Relaxed structures from a DFT study of Ta on Be's site in BeO (P63mc)

They can include metastable forms and reference structures, such as a clean host or a free molecule. Learned potentials proposed many of the starting structures, and made any amorphous part.

A periodic cell (Be51O52Ta, charge -2, atomic moments summing to 0.8 μB), relaxed in r2SCAN:
104
Lattice="6.7271 6.991 0 -2.6908 9.3213 0 4.0363 2.3303 8.741" pbc="T T T"
Be 5.34 6.092 0.007
Be 4.363 8.752 0.042
Be 1.301 13.177 0.005
Be 1.469 4.1 0.083
Be 5.284 10.778 0.09
O -1.359 8.523 1.65
O 1.339 8.547 1.645
O -0.013 10.863 1.648
O 1.38 3.931 1.7
O 4.018 3.88 1.667
O -0.004 6.211 1.655
O 2.712 6.243 1.675
O 5.372 6.205 1.666
O 4.049 8.569 1.681
O 6.752 8.581 1.744
O 2.659 10.886 1.664
O 5.348 10.916 1.722
O 4.007 13.214 1.659
Be 2.683 3.099 2.205
Be 4.028 5.438 2.215
Be 1.35 5.476 2.216
Be -0.003 7.767 2.179
Be 2.707 7.797 2.165
Be 5.4 7.801 2.173
Be -1.369 10.096 2.173
Be 1.336 10.091 2.175
Be 4.023 10.111 2.201
Be 6.715 10.118 2.202
Be 2.677 12.423 2.192
Be 5.365 12.446 2.195
Be 4.019 14.758 2.19
O 2.673 3.082 3.83
O 1.339 5.46 3.844
O 8.056 7.746 3.827
O -0.015 7.779 3.818
O 2.687 7.791 3.82
O 5.373 7.766 3.842
O 1.336 10.086 3.816
O 4.038 10.091 3.841
O 6.721 10.117 3.849
O 2.694 12.403 3.824
O 5.365 12.438 3.83
O 4.015 14.752 3.836
O 4.021 5.41 3.877
Be -0.021 10.836 4.35
Be 4.033 3.817 4.419
Be 1.335 3.907 4.375
Be 2.667 6.242 4.373
Be 5.364 6.216 4.38
Be 1.326 8.537 4.36
Be 4.036 8.542 4.377
Be 6.725 8.555 4.366
Be 2.688 10.838 4.359
Be 5.379 10.89 4.378
Be 4.027 13.198 4.368
Be 6.706 13.217 4.418
Be 5.36 15.525 4.376
O 4.067 3.524 5.985
O 5.386 6.272 6.009
O 2.661 6.361 5.966
O 1.295 8.547 5.997
O 4.052 8.54 6.028
O 6.742 8.574 6.01
O 2.718 10.746 5.984
O 5.377 10.884 6.017
O 8.088 10.856 5.979
O 4.003 13.189 5.994
O 6.6 13.274 5.968
O 5.317 15.521 6.016
O 6.68 17.742 5.96
Be 9.337 9.959 6.48
Be 1.316 10.064 6.539
Be 2.769 12.277 6.49
Be 5.409 12.452 6.541
Be 6.683 14.719 6.543
Be 8.038 7.724 6.557
Be 2.622 7.838 6.583
Be 5.426 7.831 6.57
Be 4.065 10.065 6.567
Be 6.748 10.154 6.588
Be 3.978 14.732 6.551
Be 3.971 5.845 6.671
Be 8.658 12.164 6.828
O 9.213 9.771 8.076
O 2.903 12.178 8.124
Ta 3.956 4.183 8.186
O 6.662 5.399 8.221
O 8.023 7.685 8.217
O 2.611 7.878 8.201
O 5.497 7.915 8.215
O 4.068 10.038 8.211
O 6.714 10.149 8.189
O 5.367 12.436 8.203
O 7.898 12.578 8.204
O 6.659 14.793 8.212
O 8.052 17.062 8.198
O 4.121 6.12 8.271
Be 4.031 8.522 8.729
Be 6.789 8.661 8.734
Be 2.719 10.77 8.739
Be 5.412 10.87 8.716
Be 4.043 13.13 8.739
Be 6.645 13.247 8.72
Be 8.031 15.535 8.734

A periodic cell (Be51O52Ta, charge -4, atomic moments summing to 0.7 μB), relaxed in r2SCAN:
104
Lattice="6.7271 6.991 0 -2.6908 9.3213 0 4.0363 2.3303 8.741" pbc="T T T"
Be 5.34 6.131 0.022
Be -1.32 8.407 0.003
Be -0.317 11.007 0.017
Be 5.313 11.006 0.076
Be 1.427 3.518 0.154
O 1.344 8.55 1.643
O 4.056 3.893 1.692
O 0.016 6.205 1.651
O 2.722 6.24 1.675
O 5.378 6.206 1.688
O -1.353 8.52 1.657
O 4.035 8.562 1.667
O -0.009 10.867 1.684
O 2.676 10.888 1.655
O 5.351 10.925 1.718
O 4.031 13.225 1.669
O 1.394 3.904 1.758
O 6.695 8.558 1.776
Be 2.707 3.096 2.219
Be 4.039 5.432 2.231
Be 1.368 5.452 2.188
Be 0.007 7.765 2.176
Be 2.697 7.789 2.176
Be 5.383 7.787 2.193
Be -1.375 10.115 2.172
Be 1.332 10.105 2.152
Be 4.029 10.115 2.182
Be 6.733 10.104 2.194
Be 2.696 12.427 2.192
Be 5.39 12.457 2.208
Be 4.033 14.767 2.213
O 2.686 3.09 3.837
O 1.358 5.47 3.846
O 0.011 7.779 3.8
O 2.699 7.794 3.818
O 5.373 7.779 3.845
O 8.063 7.768 3.819
O 1.346 10.094 3.81
O 4.047 10.099 3.827
O 2.717 12.405 3.814
O 5.382 12.447 3.834
O 4.031 14.763 3.842
O 4.04 5.415 3.889
O 6.725 10.134 3.857
Be 4.047 3.81 4.424
Be 1.353 3.921 4.378
Be 2.692 6.243 4.399
Be 5.394 6.234 4.416
Be 1.335 8.547 4.367
Be 4.045 8.553 4.387
Be 6.74 8.567 4.37
Be -0.013 10.85 4.37
Be 2.696 10.847 4.363
Be 5.386 10.9 4.388
Be 4.041 13.221 4.397
Be 6.725 13.231 4.431
Be 5.383 15.542 4.419
O 4.049 3.445 5.935
O 2.698 6.381 5.978
O 5.411 6.366 5.99
O 1.335 8.562 5.989
O 4.06 8.568 6.012
O 6.777 8.617 5.996
O 2.733 10.733 5.971
O 5.387 10.893 6.021
O 8.1 10.885 5.984
O 3.992 13.163 5.986
O 6.606 13.288 5.974
O 5.457 15.6 5.96
O 6.697 17.778 5.981
Be 8.06 7.708 6.549
Be 9.357 9.996 6.513
Be 1.324 10.08 6.53
Be 2.755 12.288 6.505
Be 6.662 14.757 6.521
Be 2.652 7.853 6.568
Be 5.462 7.859 6.591
Be 4.072 10.076 6.576
Be 6.759 10.171 6.57
Be 5.39 12.501 6.574
Be 4.061 5.857 6.766
Be 8.773 12.161 6.827
Be 6.08 5.15 6.853
O 5.507 8.024 8.146
O 9.157 9.817 8.137
O 2.869 12.085 8.098
Ta 4.03 4.18 8.182
O 6.905 5.525 8.215
O 8.066 7.728 8.224
O 2.592 7.932 8.202
O 4.074 10.039 8.222
O 6.747 10.202 8.212
O 5.392 12.441 8.194
O 8.013 12.541 8.246
O 6.737 14.792 8.214
O 8.033 17.079 8.204
O 4.073 6.246 8.339
Be 4.106 8.487 8.702
Be 6.78 8.618 8.718
Be 5.378 10.923 8.702
Be 8.134 10.934 8.739
Be 6.666 13.236 8.682
Be 5.428 15.559 8.732
Be 8.026 15.572 8.737

A periodic cell (Be51O52Ta, charge -4, atomic moments summing to 0.7 μB), relaxed in r2SCAN:
104
Lattice="6.7271 6.991 0 -2.6908 9.3213 0 4.0363 2.3303 8.741" pbc="T T T"
Be 5.326 6.114 0.013
Be 4.047 8.585 0.004
Be 5.323 10.711 0.007
Be 2.582 10.883 0.025
Be 1.406 13.181 0.031
Be -0.258 10.998 0.099
Be 0.055 3.163 1.529
O -1.34 8.546 1.631
O 4.038 13.214 1.645
O 4.068 3.896 1.708
O 0.001 6.214 1.664
O 2.704 6.248 1.669
O 5.366 6.204 1.661
O 1.318 8.552 1.659
O 3.982 8.573 1.66
O -0.013 10.876 1.742
O 2.642 10.892 1.694
O 5.279 10.952 1.727
O 1.44 3.991 1.796
O 6.676 8.516 1.823
Be 4.046 14.764 2.15
Be 2.671 3.131 2.229
Be 4.032 5.441 2.209
Be 1.354 5.462 2.222
Be -0.011 7.769 2.186
Be 2.675 7.794 2.17
Be 5.344 7.826 2.184
Be -1.395 10.135 2.211
Be 1.314 10.105 2.195
Be 4.03 10.124 2.205
Be 2.694 12.434 2.204
Be 5.381 12.43 2.21
O 4.077 14.737 3.745
O -0.002 7.774 3.833
O 2.674 7.8 3.817
O 5.322 7.842 3.769
O 1.332 10.093 3.847
O 2.691 12.428 3.843
O 2.681 3.099 3.874
O 4.043 5.444 3.864
O 1.334 5.486 3.861
O 8.053 7.765 3.863
O 4.017 10.112 3.854
O 5.384 12.456 3.856
O 6.707 10.132 3.986
Be 2.682 6.249 4.337
Be 5.46 6.297 4.281
Be 1.288 3.895 4.362
Be 4.018 3.865 4.401
Be 1.33 8.546 4.379
Be 4.032 8.559 4.363
Be 6.708 8.606 4.378
Be -0.029 10.863 4.386
Be 2.685 10.86 4.364
Be 5.403 10.883 4.378
Be 4.045 13.233 4.365
Be 6.719 13.222 4.41
Be 5.358 15.549 4.428
O 5.846 6.562 5.674
O 2.611 6.309 5.92
O 3.972 3.697 6.001
O 1.374 8.545 6.019
O 4.06 8.541 6.007
O 9.406 8.497 6.006
O 2.691 10.802 5.976
O 8.04 10.922 6.026
O 4.018 13.215 5.969
O 6.707 13.217 6.039
O 5.511 15.544 6.013
O 6.794 8.661 6.074
O 5.335 10.905 6.057
Be 5.474 7.784 6.519
Be 1.332 10.084 6.548
Be 2.749 12.351 6.491
Be 3.594 5.361 6.634
Be 6.442 5.444 6.624
Be 8.065 7.721 6.559
Be 2.716 7.781 6.563
Be 9.293 10.045 6.555
Be 4.045 10.071 6.572
Be 6.709 10.152 6.585
Be 8.08 12.427 6.644
Be 5.344 12.468 6.612
Be 6.732 14.759 6.577
O 4.961 5.429 7.233
O 2.957 12.164 8.048
O 9.11 9.817 8.148
O 2.701 7.729 8.193
O 5.415 7.74 8.198
O 8.045 7.681 8.23
O 4.05 9.985 8.215
O 6.664 10.099 8.233
O 5.374 12.407 8.227
O 7.869 12.472 8.244
O 4.265 14.74 8.249
O 6.784 14.764 8.234
O 8.073 17.049 8.203
Ta 3.99 4.173 8.415
Be 5.422 5.999 8.685
Be 4.074 8.438 8.729
Be 6.712 8.526 8.727
Be 2.734 10.797 8.717
Be 5.355 10.884 8.724
Be 8.115 15.486 8.738

A periodic cell (Be51O52Ta, charge -4, atomic moments summing to 0.7 μB), relaxed in r2SCAN:
104
Lattice="6.7271 6.991 0 -2.6908 9.3213 0 4.0363 2.3303 8.741" pbc="T T T"
Be 1.292 3.552 0.098
Be 5.685 6.475 0.139
Be -1.682 8.887 0.172
Be -0.474 11.012 0.173
Ta -0.041 1.591 0.362
O 0.041 6.189 1.646
O 2.728 6.232 1.647
O 1.38 8.521 1.646
O 4.045 8.542 1.612
O 2.759 10.854 1.639
O 5.409 10.897 1.617
O 1.37 13.163 1.649
O 4.052 13.179 1.643
O 1.46 3.985 1.779
O 5.342 6.072 1.772
O -1.272 8.401 1.76
O 0.162 10.867 1.758
Be -1.294 10.063 1.989
Be 2.718 7.769 2.145
Be 5.413 12.436 2.148
Be 2.734 3.079 2.209
Be 4.018 5.372 2.178
Be 1.397 5.484 2.176
Be 0.052 7.727 2.178
Be 5.36 7.652 2.2
Be 1.418 10.066 2.169
Be 4.097 10.083 2.151
Be 6.822 10.191 2.216
Be 2.714 12.404 2.152
Be 4.065 14.727 2.21
O 6.652 8.601 2.335
O 4.013 5.394 3.844
O 1.365 5.485 3.831
O 0.045 7.744 3.85
O 2.705 7.776 3.809
O 1.406 10.061 3.825
O 4.086 10.08 3.805
O 2.712 12.408 3.811
O 5.4 12.441 3.803
O 4.054 14.742 3.846
O 2.709 3.089 3.86
O 5.288 7.681 3.917
O 8.155 7.708 3.902
O 6.749 10.234 3.917
Be 6.748 8.533 4.129
Be 2.694 6.233 4.338
Be 2.727 10.834 4.334
Be 4.07 13.207 4.339
Be 1.362 3.929 4.363
Be 4.039 3.859 4.357
Be 5.386 6.179 4.377
Be 1.367 8.532 4.366
Be 4.046 8.525 4.394
Be 0.024 10.826 4.35
Be 5.398 10.897 4.389
Be 6.744 13.21 4.373
Be 5.416 15.531 4.375
O 2.663 6.25 5.939
O 2.702 10.825 5.93
O 4.084 13.209 5.932
O 4.039 3.882 5.97
O 5.425 6.192 5.98
O 1.352 8.535 6.002
O 4.033 8.536 6.019
O 6.738 8.547 5.984
O 5.366 10.882 6.006
O 8.059 10.919 5.963
O 6.733 13.208 6.003
O 5.407 15.512 6.015
O 6.757 17.835 5.968
Be 2.744 12.396 6.415
Be 2.65 3.078 6.456
Be 4.038 5.487 6.454
Be 6.717 10.075 6.525
Be 8.077 12.44 6.525
Be 2.699 7.784 6.553
Be 5.419 7.756 6.58
Be 8.072 7.771 6.574
Be 1.355 10.101 6.557
Be 4.033 10.099 6.606
Be 5.379 12.421 6.603
Be 4.061 14.736 6.562
Be 6.732 14.756 6.559
O 3.961 5.753 7.947
O 2.901 12.31 7.89
O 9.126 9.994 7.954
O 6.782 5.428 8.159
O 8.011 7.697 8.176
O 2.659 7.833 8.187
O 5.399 7.795 8.193
O 4.11 10.046 8.177
O 6.69 10.084 8.175
O 5.508 12.371 8.171
O 8.091 12.449 8.161
O 6.745 14.746 8.198
O 8.058 17.049 8.157
Be 8.015 10.849 8.637
Be 6.738 8.503 8.684
Be 4.086 8.566 8.698
Be 5.35 10.878 8.689
Be 6.719 13.184 8.708
Be 9.414 13.282 8.653
Be 5.37 15.534 8.703
Be 8.067 15.576 8.719

A periodic cell (Be51O52Ta, charge +3), relaxed in HSE06:
104
Lattice="6.7271 6.991 0 -2.6908 9.3213 0 4.0363 2.3303 8.741" pbc="T T T"
Be 1.46 4.017 0.04
Be 5.307 6.054 0.04
Be 0.016 6.208 0.005
Be 2.688 6.234 0.003
Be -1.288 8.377 0.043
Be 1.33 8.534 0.006
Be 3.861 8.58 0.043
Be 0.177 10.89 0.041
Be 2.713 10.886 0.004
Be 5.28 11.021 0.043
Be 1.346 13.179 0.01
Be 4.016 13.218 0.004
O 0.003 6.214 1.649
O 1.342 8.545 1.65
O 2.703 10.877 1.649
O 4.031 13.213 1.649
O 1.352 3.89 1.653
O 4.031 3.876 1.673
O 2.693 6.22 1.652
O 5.369 6.208 1.653
O -1.343 8.536 1.651
O 4.028 8.547 1.651
O 6.728 8.546 1.681
O 0.009 10.87 1.654
O 5.38 10.889 1.653
Be 2.688 3.099 2.192
Be 4.012 5.438 2.184
Be 1.346 5.467 2.198
Be 0.02 7.752 2.206
Be 2.666 7.766 2.202
Be 1.375 10.083 2.196
Be 4.031 10.106 2.208
Be 2.708 12.419 2.175
Be 5.383 12.459 2.201
Be 4.036 14.747 2.204
Be 5.279 7.715 2.252
Be -1.246 10.032 2.255
Be 6.724 10.218 2.252
O 1.343 5.442 3.83
O 0 7.768 3.839
O 2.691 7.771 3.834
O 5.377 7.766 3.835
O 8.077 7.762 3.838
O 1.347 10.093 3.828
O 4.041 10.097 3.833
O 6.726 10.105 3.835
O 5.383 12.429 3.833
O 4.042 14.762 3.83
O 2.694 3.108 3.856
O 4.037 5.43 3.855
O 2.689 12.429 3.855
Be 4.039 3.881 4.141
Be 2.667 6.232 4.349
Be 2.691 10.846 4.348
Be 4.061 13.217 4.348
Be 1.327 3.907 4.359
Be 5.407 6.218 4.359
Be 1.342 8.541 4.371
Be 4.027 8.549 4.379
Be 6.728 8.547 4.374
Be 0.01 10.849 4.359
Be 5.37 10.883 4.38
Be 6.725 13.211 4.37
Be 5.389 15.522 4.383
O 2.68 6.233 6
O 5.4 6.225 6.002
O 4.038 8.539 6.02
O 9.409 8.524 6.003
O 1.338 8.553 6.022
O 6.731 8.551 6.014
O 2.692 10.856 6
O 5.373 10.877 6.021
O 8.054 10.888 6.002
O 4.059 13.206 6.001
O 6.738 13.21 6.021
O 5.377 15.525 6.028
O 4.033 3.883 6.343
Be 2.579 3.045 6.404
Be 4.037 5.563 6.403
Be 2.798 12.367 6.401
Be 8.05 7.742 6.543
Be 2.678 7.8 6.543
Be 5.392 7.793 6.542
Be 1.341 10.087 6.531
Be 4.049 10.077 6.543
Be 6.7 10.098 6.541
Be 5.417 12.423 6.542
Be 8.067 12.444 6.533
Be 4.048 14.755 6.534
Be 6.73 14.759 6.55
O 6.705 5.408 8.217
O 4.041 5.696 8.173
O 8.037 7.715 8.209
O 2.665 7.822 8.205
O 5.407 7.803 8.201
O 9.189 9.97 8.171
O 4.053 10.061 8.201
O 6.685 10.101 8.2
O 2.916 12.299 8.175
O 5.443 12.423 8.205
O 8.115 12.42 8.212
O 6.725 14.76 8.215
O 8.059 17.129 8.212
Ta 4.037 3.881 8.529

A periodic cell (Be51O52Ta, charge +2, net moment 1 μB), relaxed in HSE06:
104
Lattice="6.7271 6.991 0 -2.6908 9.3213 0 4.0363 2.3303 8.741" pbc="T T T"
Be 1.43 3.992 0.03
Be 5.29 6.059 0.04
Be 0.014 6.215 0.004
Be 2.68 6.224 0.008
Be -1.281 8.431 0.028
Be 1.329 8.539 0.005
Be 3.862 8.565 0.036
Be 0.152 10.879 0.032
Be 2.723 10.889 0.009
Be 5.331 11 0.025
Be 1.339 13.172 0.01
Be 4.022 13.222 0.01
O 0.003 6.215 1.649
O -1.342 8.544 1.645
O 5.389 10.885 1.645
O 1.352 3.885 1.656
O 4.033 3.875 1.666
O 2.694 6.217 1.658
O 5.367 6.208 1.657
O 1.341 8.546 1.65
O 4.027 8.546 1.651
O 6.724 8.541 1.737
O 0.008 10.873 1.658
O 2.705 10.879 1.655
O 4.033 13.215 1.654
Be 2.695 3.104 2.199
Be 4.017 5.426 2.2
Be 1.345 5.453 2.193
Be 5.324 7.74 2.249
Be 0.012 7.76 2.198
Be 2.673 7.766 2.2
Be -1.303 10.066 2.234
Be 1.364 10.089 2.193
Be 4.04 10.106 2.198
Be 6.724 10.148 2.231
Be 2.697 12.428 2.188
Be 5.387 12.447 2.193
Be 4.038 14.755 2.196
O 1.345 5.443 3.829
O 0.002 7.768 3.836
O 2.69 7.772 3.834
O 5.374 7.765 3.848
O 8.078 7.761 3.844
O 1.35 10.095 3.828
O 4.042 10.097 3.831
O 6.726 10.107 3.843
O 5.387 12.431 3.829
O 4.042 14.763 3.827
O 2.697 3.11 3.866
O 4.036 5.427 3.864
O 2.687 12.433 3.86
Be 4.041 3.882 4.3
Be 2.695 10.855 4.349
Be 4.06 13.215 4.348
Be 1.327 3.904 4.353
Be 2.675 6.229 4.354
Be 5.402 6.217 4.362
Be 1.343 8.544 4.369
Be 4.029 8.548 4.376
Be 6.73 8.548 4.372
Be 0.006 10.85 4.354
Be 5.375 10.883 4.372
Be 6.729 13.211 4.367
Be 5.388 15.526 4.374
O 2.679 6.239 6.001
O 5.41 6.231 6
O 4.04 8.54 6.02
O 9.406 8.518 5.998
O 1.34 8.558 6.022
O 6.734 8.553 6.018
O 2.695 10.852 5.998
O 5.372 10.881 6.018
O 8.044 10.889 5.997
O 4.07 13.212 5.993
O 6.743 13.211 6.02
O 5.383 15.524 6.02
O 4.035 3.882 6.236
Be 9.296 10.031 6.407
Be 2.819 12.361 6.449
Be 4.043 5.581 6.459
Be 8.051 7.737 6.546
Be 2.679 7.801 6.546
Be 5.396 7.791 6.547
Be 1.341 10.096 6.537
Be 4.049 10.079 6.545
Be 6.694 10.1 6.545
Be 5.419 12.43 6.546
Be 8.075 12.441 6.537
Be 4.053 14.756 6.541
Be 6.732 14.761 6.551
O 4.067 5.719 8.139
O 2.961 12.313 8.139
O 6.716 5.411 8.213
O 8.027 7.702 8.208
O 2.666 7.827 8.204
O 5.403 7.804 8.204
O 9.112 9.929 8.153
O 4.052 10.065 8.2
O 6.667 10.097 8.202
O 5.457 12.428 8.207
O 8.122 12.415 8.21
O 6.734 14.763 8.212
O 8.057 17.144 8.213
Ta 3.969 3.829 8.48

A periodic cell (Be51O52Ta, charge +1, net moment 2 μB), relaxed in HSE06:
104
Lattice="6.7271 6.991 0 -2.6908 9.3213 0 4.0363 2.3303 8.741" pbc="T T T"
Be 1.403 3.996 0.022
Be 5.288 6.109 0.023
Be 0.013 6.21 0.002
Be 2.69 6.228 0.005
Be -1.275 8.441 0.02
Be 1.334 8.536 0.002
Be 3.908 8.537 0.019
Be 0.137 10.849 0.024
Be 2.732 10.882 0.009
Be 5.337 11.006 0.021
Be 1.329 13.168 0.009
Be 4.012 13.238 0.009
O 0.002 6.214 1.649
O -1.343 8.54 1.649
O 1.343 8.545 1.65
O 4.03 8.547 1.649
O 1.351 3.888 1.657
O 4.031 3.874 1.661
O 2.695 6.216 1.658
O 5.366 6.209 1.657
O 0.009 10.869 1.658
O 2.703 10.879 1.656
O 5.385 10.889 1.65
O 4.028 13.214 1.656
O 6.726 8.545 1.803
Be 2.694 3.103 2.199
Be 1.344 5.449 2.192
Be 4.024 5.427 2.201
Be 0.008 7.764 2.195
Be 2.683 7.768 2.193
Be 5.359 7.76 2.228
Be -1.328 10.083 2.229
Be 1.359 10.09 2.191
Be 4.042 10.101 2.19
Be 6.726 10.122 2.228
Be 2.69 12.43 2.195
Be 5.384 12.444 2.192
Be 4.034 14.761 2.189
O 1.345 5.443 3.828
O 0.001 7.766 3.837
O 2.688 7.774 3.832
O 1.349 10.094 3.827
O 4.044 10.095 3.83
O 5.385 12.432 3.83
O 4.039 14.764 3.827
O 2.693 3.107 3.86
O 4.034 5.426 3.861
O 5.369 7.763 3.852
O 8.082 7.756 3.853
O 6.724 10.114 3.852
O 2.686 12.431 3.858
Be 2.695 10.856 4.35
Be 4.052 13.214 4.349
Be 1.332 3.899 4.361
Be 4.035 3.879 4.365
Be 2.678 6.228 4.353
Be 5.394 6.218 4.361
Be 1.341 8.545 4.367
Be 4.032 8.543 4.374
Be 6.728 8.547 4.367
Be 0.003 10.855 4.361
Be 5.377 10.882 4.373
Be 6.73 13.209 4.367
Be 5.386 15.527 4.375
O 2.673 6.243 5.992
O 5.409 6.23 5.996
O 4.037 8.539 6.02
O 9.407 8.515 5.996
O 1.335 8.556 6.019
O 6.733 8.552 6.018
O 2.695 10.843 5.99
O 5.37 10.88 6.02
O 8.046 10.892 5.996
O 4.07 13.209 5.99
O 6.741 13.21 6.018
O 5.378 15.519 6.023
O 4.036 3.883 6.156
Be 4.038 5.576 6.48
Be 8.055 7.739 6.548
Be 2.675 7.799 6.549
Be 5.396 7.787 6.548
Be 9.296 10.03 6.481
Be 1.338 10.1 6.543
Be 4.045 10.078 6.549
Be 6.702 10.102 6.546
Be 2.812 12.358 6.476
Be 5.416 12.429 6.549
Be 8.079 12.438 6.543
Be 4.04 14.749 6.545
Be 6.728 14.759 6.555
O 4.038 5.801 8.122
O 9.1 9.916 8.121
O 3.007 12.249 8.118
O 6.697 5.398 8.212
O 8.026 7.693 8.207
O 2.649 7.844 8.206
O 5.415 7.815 8.204
O 4.061 10.046 8.201
O 6.668 10.101 8.201
O 5.47 12.427 8.207
O 8.122 12.42 8.209
O 6.728 14.76 8.213
O 8.056 17.138 8.211
Ta 4.038 3.878 8.47

A periodic cell (Be51O52Ta, net moment 3 μB), relaxed in HSE06:
104
Lattice="6.7271 6.991 0 -2.6908 9.3213 0 4.0363 2.3303 8.741" pbc="T T T"
Be 1.42 3.977 0.012
Be 5.309 6.106 0.015
Be -1.333 8.536 0.005
Be 3.878 8.533 0.008
Be 1.298 8.553 0.001
Be 0.116 10.88 0.014
Be 2.743 10.88 0.006
Be 5.407 10.959 0.008
Be 1.346 13.162 0.01
Be 4.031 13.215 0.003
O 4.023 8.546 1.646
O 1.367 3.898 1.664
O 4.041 3.87 1.669
O 0.006 6.216 1.651
O 2.702 6.222 1.657
O 5.361 6.195 1.666
O -1.339 8.544 1.657
O 1.339 8.549 1.654
O 0.021 10.878 1.664
O 2.713 10.879 1.658
O 5.396 10.891 1.653
O 4.036 13.21 1.657
O 6.745 8.565 1.845
Be 2.698 3.104 2.2
Be 4.029 5.424 2.204
Be 1.353 5.451 2.184
Be 0.002 7.768 2.187
Be 2.684 7.771 2.192
Be 5.382 7.765 2.207
Be -1.329 10.093 2.217
Be 1.361 10.097 2.187
Be 4.053 10.101 2.185
Be 6.739 10.123 2.223
Be 2.697 12.43 2.197
Be 5.389 12.44 2.187
Be 4.039 14.765 2.181
O 1.349 5.45 3.826
O 0.005 7.766 3.835
O 2.693 7.771 3.834
O 1.358 10.092 3.826
O 4.044 10.097 3.832
O 5.387 12.435 3.83
O 4.042 14.763 3.824
O 2.694 3.107 3.861
O 4.034 5.422 3.864
O 5.368 7.762 3.854
O 8.086 7.753 3.855
O 6.722 10.121 3.859
O 2.686 12.432 3.859
Be 1.329 3.904 4.354
Be 4.031 3.878 4.394
Be 2.687 6.224 4.364
Be 5.395 6.217 4.363
Be 1.348 8.542 4.367
Be 4.037 8.544 4.377
Be 6.73 8.548 4.361
Be 0.006 10.85 4.353
Be 2.696 10.864 4.362
Be 5.375 10.886 4.376
Be 4.05 13.216 4.355
Be 6.732 13.21 4.367
Be 5.388 15.527 4.372
O 2.686 6.236 6.001
O 5.42 6.232 5.993
O 1.346 8.544 6.012
O 4.041 8.543 6.025
O 6.736 8.555 6.018
O 2.69 10.855 6
O 5.358 10.886 6.021
O 8.023 10.898 5.976
O 4.069 13.218 5.985
O 6.742 13.21 6.016
O 5.388 15.518 6.017
O 6.715 17.815 5.976
O 4.012 3.875 6.143
Be 4.059 5.561 6.526
Be 9.258 10.007 6.455
Be 1.339 10.092 6.546
Be 2.799 12.382 6.523
Be 8.085 12.435 6.544
Be 8.058 7.733 6.557
Be 2.685 7.789 6.558
Be 5.4 7.787 6.559
Be 4.031 10.088 6.565
Be 6.687 10.107 6.551
Be 5.408 12.437 6.559
Be 4.05 14.754 6.551
Be 6.736 14.756 6.556
O 8.957 9.842 8.045
O 4.12 5.805 8.124
O 3.036 12.327 8.12
O 6.742 5.423 8.206
O 8.027 7.667 8.211
O 2.668 7.82 8.207
O 5.425 7.833 8.208
O 4.025 10.068 8.208
O 6.618 10.114 8.203
O 5.478 12.44 8.212
O 8.124 12.419 8.201
O 6.743 14.748 8.21
O 8.05 17.075 8.191
Ta 3.87 3.789 8.485
Be 4.048 8.552 8.738
Be 6.733 8.563 8.74

A periodic cell (Be51O52Ta, charge -1), relaxed in HSE06:
104
Lattice="6.7271 6.991 0 -2.6908 9.3213 0 4.0363 2.3303 8.741" pbc="T T T"
Be 5.306 6.145 0.014
Be 0.016 6.212 0.007
Be 2.718 6.252 0.008
Be -1.296 8.472 0.004
Be 3.971 8.527 0.013
Be 0.073 10.83 0.009
Be 2.725 10.873 0.003
Be 1.319 13.164 0.008
Be 3.997 13.263 0.001
Be 1.411 4.032 0.085
Be 5.323 11.043 0.082
O -1.349 8.544 1.646
O 0.007 10.863 1.645
O 2.695 10.873 1.649
O 1.375 3.927 1.702
O 4.035 3.874 1.659
O 0.004 6.22 1.663
O 2.708 6.232 1.668
O 5.37 6.216 1.658
O 1.341 8.544 1.654
O 4.028 8.553 1.652
O 5.352 10.923 1.7
O 4.026 13.229 1.653
O 6.72 8.605 1.769
Be 2.689 3.096 2.194
Be 4.037 5.43 2.212
Be 1.359 5.466 2.215
Be -0.004 7.776 2.194
Be 2.696 7.777 2.198
Be 5.397 7.797 2.179
Be -1.375 10.122 2.17
Be 1.346 10.093 2.184
Be 4.038 10.101 2.197
Be 6.724 10.125 2.205
Be 2.696 12.425 2.182
Be 5.379 12.459 2.209
Be 4.027 14.778 2.187
O 2.668 3.077 3.813
O 1.357 5.455 3.846
O 8.062 7.746 3.832
O -0.004 7.766 3.841
O 2.694 7.772 3.838
O 5.371 7.761 3.842
O 1.346 10.085 3.819
O 4.048 10.085 3.832
O 2.72 12.401 3.803
O 5.397 12.439 3.841
O 4.029 14.758 3.827
O 4.036 5.409 3.861
O 6.72 10.118 3.853
Be 4.046 13.206 4.348
Be 4.039 3.81 4.38
Be 1.342 3.89 4.353
Be 2.706 6.216 4.39
Be 5.372 6.211 4.384
Be 1.341 8.541 4.371
Be 4.043 8.537 4.378
Be 6.726 8.546 4.357
Be -0.015 10.843 4.36
Be 2.697 10.845 4.357
Be 5.382 10.879 4.374
Be 6.741 13.208 4.39
Be 5.366 15.526 4.38
O 4.048 3.513 5.91
O 2.685 6.279 6.011
O 5.397 6.262 6.011
O 1.324 8.539 6.013
O 4.05 8.532 6.027
O 6.736 8.554 6.016
O 2.726 10.766 5.978
O 5.38 10.873 6.021
O 8.048 10.884 5.974
O 4.076 13.191 5.967
O 6.755 13.197 6.031
O 5.351 15.491 6.027
O 6.679 17.764 5.981
Be 2.613 3.045 6.476
Be 1.329 10.094 6.526
Be 6.727 10.105 6.546
Be 2.78 12.345 6.459
Be 5.412 12.426 6.549
Be 8.05 7.718 6.553
Be 2.672 7.805 6.562
Be 5.406 7.791 6.563
Be 4.052 10.067 6.559
Be 8.155 12.408 6.571
Be 3.964 14.715 6.567
Be 6.714 14.745 6.554
Be 4.035 5.664 6.73
O 9.08 9.876 8.094
O 3.024 12.201 8.073
Ta 4.038 3.996 8.215
O 6.683 5.402 8.231
O 8.028 7.683 8.216
O 2.621 7.887 8.217
O 5.452 7.86 8.22
O 4.069 10.042 8.213
O 6.681 10.124 8.205
O 5.462 12.431 8.206
O 8.128 12.433 8.231
O 6.718 14.757 8.214
O 8.047 17.131 8.194
O 4.036 6 8.302
Be 5.373 10.872 8.738
